Relaxed structures: Mg2TiSiN4

In Mg2TiSiN4, a fraction x of the Si atoms was replaced by Ge. Every composition used one cell of 16 atoms with 2 of these sites, and the atoms and the lattice relaxed.

Mg2TiSiN4 (Pmn21), relaxed in PBEsol (Quantum ESPRESSO):
{"group": "Pmn2_1", "cell": {"a": 6.392, "b": 5.694, "c": 5.042}, "sites": [["Mg", "4b", 0.2486, 0.8295, 0.9993], ["N", "2a", 0, 0.3526, 0.3585], ["N", "2a", 0, 0.6204, 0.8798], ["N", "4b", 0.2344, 0.1889, 0.9198], ["Si", "2a", 0, 0.3343, 0.0111], ["Ti", "2a", 0, 0.6551, 0.5056]]}

Mg2TiSiN4 (Pmn21), relaxed in revTPSS (VASP):
{"group": "Pmn2_1", "cell": {"a": 6.418, "b": 5.717, "c": 5.059}, "sites": [["Mg", "4b", 0.2484, 0.8299, 0.9992], ["N", "2a", 0, 0.3504, 0.358], ["N", "2a", 0, 0.62, 0.882], ["N", "4b", 0.2333, 0.1886, 0.9192], ["Si", "2a", 0, 0.3339, 0.0112], ["Ti", "2a", 0, 0.6544, 0.5052]]}

Mg4Ti2SiGeN8 (Pm), relaxed in PBEsol (Quantum ESPRESSO):
{"group": "Pm", "cell": {"a": 5.089, "b": 6.454, "c": 5.729, "beta": 90.01}, "sites": [["Ge", "1a", 0.0112, 0, 0.6652], ["Mg", "2c", 0.0005, 0.2532, 0.1715], ["Mg", "2c", 0.4997, 0.2556, 0.8313], ["N", "1a", 0.3781, 0, 0.6483], ["N", "1a", 0.8773, 0, 0.3623], ["N", "1b", 0.3776, 0.5, 0.6197], ["N", "1b", 0.8542, 0.5, 0.3542], ["N", "2c", 0.4173, 0.2669, 0.1906], ["N", "2c", 0.9156, 0.2458, 0.8173], ["Si", "1b", 0.5096, 0.5, 0.3353], ["Ti", "1a", 0.5062, 0, 0.3399], ["Ti", "1b", 0.0062, 0.5, 0.654]]}

Mg4Ti2SiGeN8 (Pm), relaxed in r2SCAN (VASP):
{"group": "Pm", "cell": {"a": 5.096, "b": 6.448, "c": 5.724, "beta": 90.01}, "sites": [["Ge", "1a", 0.9885, 0, 0.6655], ["Mg", "2c", 0.4998, 0.2556, 0.8317], ["Mg", "2c", 0.9991, 0.2533, 0.171], ["N", "1a", 0.1207, 0, 0.3619], ["N", "1a", 0.6225, 0, 0.6505], ["N", "1b", 0.1467, 0.5, 0.3521], ["N", "1b", 0.6203, 0.5, 0.6197], ["N", "2c", 0.0858, 0.2452, 0.8179], ["N", "2c", 0.5841, 0.268, 0.1901], ["Si", "1b", 0.49, 0.5, 0.3351], ["Ti", "1a", 0.4936, 0, 0.3405], ["Ti", "1b", 0.9935, 0.5, 0.6533]]}

Mg4Ti2SiGeN8 (Pm), relaxed in revTPSS (VASP):
{"group": "Pm", "cell": {"a": 5.096, "b": 6.476, "c": 5.748, "beta": 90.0}, "sites": [["Ge", "1a", 0.9891, 0, 0.3344], ["Mg", "2c", 0.5007, 0.2558, 0.1683], ["Mg", "2c", 0.9996, 0.2532, 0.8289], ["N", "1a", 0.1202, 0, 0.6378], ["N", "1a", 0.6217, 0, 0.3493], ["N", "1b", 0.146, 0.5, 0.6482], ["N", "1b", 0.6201, 0.5, 0.3807], ["N", "2c", 0.085, 0.2449, 0.182], ["N", "2c", 0.5833, 0.2681, 0.8099], ["Si", "1b", 0.4904, 0.5, 0.6652], ["Ti", "1a", 0.4945, 0, 0.6596], ["Ti", "1b", 0.9943, 0.5, 0.3467]]}

Mg2TiGeN4 (Pmn21), relaxed in PBEsol (Quantum ESPRESSO):
{"group": "Pmn2_1", "cell": {"a": 6.512, "b": 5.763, "c": 5.142}, "sites": [["Ge", "2a", 0, 0.3357, 0.01], ["Mg", "4b", 0.249, 0.8303, 0.0011], ["N", "2a", 0, 0.3534, 0.3735], ["N", "2a", 0, 0.6366, 0.8749], ["N", "4b", 0.2445, 0.1841, 0.9129], ["Ti", "2a", 0, 0.6591, 0.5069]]}

Mg2TiGeN4 (Pmn21), relaxed in r2SCAN (VASP):
{"group": "Pmn2_1", "cell": {"a": 6.507, "b": 5.759, "c": 5.149}, "sites": [["Ge", "2a", 0, 0.3354, 0.0104], ["Mg", "4b", 0.249, 0.8308, 0.0015], ["N", "2a", 0, 0.3513, 0.373], ["N", "2a", 0, 0.6371, 0.8768], ["N", "4b", 0.2439, 0.1834, 0.9115], ["Ti", "2a", 0, 0.6585, 0.5071]]}

Mg2TiGeN4 (Pmn21), relaxed in revTPSS (VASP):
{"group": "Pmn2_1", "cell": {"a": 6.53, "b": 5.779, "c": 5.137}, "sites": [["Ge", "2a", 0, 0.3349, 0.0097], ["Mg", "4b", 0.2488, 0.8307, 0.0006], ["N", "2a", 0, 0.3509, 0.374], ["N", "2a", 0, 0.6365, 0.8776], ["N", "4b", 0.2436, 0.1832, 0.9123], ["Ti", "2a", 0, 0.6586, 0.5061]]}
